Relaxed structures: PtSi

In PtSi, a fraction x of the Si atoms was replaced by Ge. Every composition used one cell of 8 atoms with 4 of these sites, and the atoms and the lattice relaxed.

Pt4SiGe3 (Pm), relaxed in PBE (GPAW):
{"group": "Pm", "cell": {"a": 5.802, "b": 3.697, "c": 6.155, "beta": 90.17}, "sites": [["Ge", "1a", 0.1861, 0, 0.415], ["Ge", "1a", 0.684, 0, 0.0872], ["Ge", "1b", 0.313, 0.5, 0.9137], ["Pt", "1a", 0.506, 0, 0.6904], ["Pt", "1a", 0.9907, 0, 0.7961], ["Pt", "1b", 0.5075, 0.5, 0.3167], ["Pt", "1b", 0.9989, 0.5, 0.1964], ["Si", "1b", 0.8139, 0.5, 0.5846]]}
